Relaxed structures: Ti2O

Films of Ti2O with (11-20) faces were cut to different thicknesses. Each has the bulk's composition, and bare surfaces. The in-plane lattice was held at the bulk's, and all atoms relaxed.

The (11-20) surface of Ti2O (P-3m1), 4.4 Å film, relaxed in PBEsol (VASP):
9
Lattice="5.1154 0 0 0 4.7288 0 0 0 15.9533" pbc="T T F"
O 2.558 0 6.587
Ti 4.141 1.084 6.599
Ti 0.974 3.645 6.599
O 0 0 7.977
Ti 1.645 1.306 7.977
Ti 3.47 3.423 7.977
O 2.558 0 9.366
Ti 4.141 1.084 9.354
Ti 0.974 3.645 9.354

The (11-20) surface of Ti2O (P-3m1), 5.9 Å film, relaxed in PBEsol (VASP):
12
Lattice="5.1154 0 0 0 4.7288 0 0 0 17.4299" pbc="T T F"
O 2.558 0 6.586
Ti 4.119 1.173 6.605
Ti 0.996 3.556 6.605
O 0 0 7.941
Ti 1.635 1.256 7.922
Ti 3.481 3.473 7.922
O 2.558 0 9.489
Ti 4.192 1.256 9.508
Ti 0.923 3.473 9.508
O 0 0 10.844
Ti 1.561 1.173 10.824
Ti 3.554 3.556 10.824

The (11-20) surface of Ti2O (P-3m1), 7.4 Å film, relaxed in PBEsol (VASP):
15
Lattice="5.1154 0 0 0 4.7288 0 0 0 18.9066" pbc="T T F"
O 2.558 0 6.61
Ti 4.135 1.126 6.585
Ti 0.981 3.603 6.585
Ti 1.648 1.297 7.938
Ti 3.468 3.432 7.938
O 0 0 7.951
O 2.558 0 9.453
Ti 4.228 1.183 9.453
Ti 0.888 3.546 9.453
O 0 0 10.955
Ti 1.648 1.297 10.969
Ti 3.468 3.432 10.969
O 2.558 0 12.296
Ti 4.135 1.126 12.321
Ti 0.981 3.603 12.321
